Crystal record: Hg4GaVO8 (F222)

The starting structure is that of Hg2SiO4 (Fddd), with Si replaced by equal parts of Ga and V in one ordered arrangement.

Method
VASP relaxed the cell in PBE+D3(BJ), with PBE PAW potentials (O, V_sv, Ga_d, Hg), a 520 eV cutoff, Gaussian smearing of 0.02 eV. A copy was also relaxed with the machine-learned potential PET-OMAD-S+D3(BJ).

Computing times, on virtual CPUs of a shared server
Method | k-points | One run
PBE+D3(BJ) (VASP) | 5×5×5 | 3 min on 4 CPUs
PET-OMAD-S+D3(BJ) | n/a | under 1 s on 1 CPU
One run is the wall time to compute the 14-atom cell from scratch, at fixed geometry with those k-points, plus any analysis of its bands, orbitals and charges, which differs between methods.

Spin-orbit coupling is left out of the properties listed below, though the crystal holds Hg.

Properties
Band gap (eV): PBE+D3(BJ) gives 0.82
Formation energy (eV/atom): PBE+D3(BJ) gives −1.090
Volume per atom (Å³): PBE+D3(BJ) gives 15.14, PET-OMAD-S+D3(BJ) gives 14.14
Bulk modulus (GPa): PET-OMAD-S+D3(BJ) gives 76
Harmonic-mean electron mass (m_e): PBE+D3(BJ) gives 0.425

In PBE+D3(BJ) the gap is nearly direct; the valence edge is mainly O p.

Stability
At 0 K, PET-OMAD-S+D3(BJ) finds no imaginary vibration in a supercell of 56 atoms.

Structure
The crystal is orthorhombic (F222). Its primitive cell in POSCAR format:
Hg4GaVO8
1.0
5.888 5.3359 0
5.888 0 -3.3736
0 5.3359 -3.3736
O V Ga Hg
8 1 1 4
Direct
0.8404 0.3234 0.9601
0.8762 0.9601 0.3234
0.3234 0.8404 0.8762
0.9601 0.8762 0.8404
0.2835 0.3814 0.4384
0.8967 0.4384 0.3814
0.3814 0.2835 0.8967
0.4384 0.8967 0.2835
0 0 0
0.25 0.25 0.25
0.9369 0.5631 0.9369
0.5631 0.9369 0.5631
0.3411 0.6589 0.3411
0.6589 0.3411 0.6589

V has 4 O at 1.73 Å; Ga has 4 O at 1.87 Å.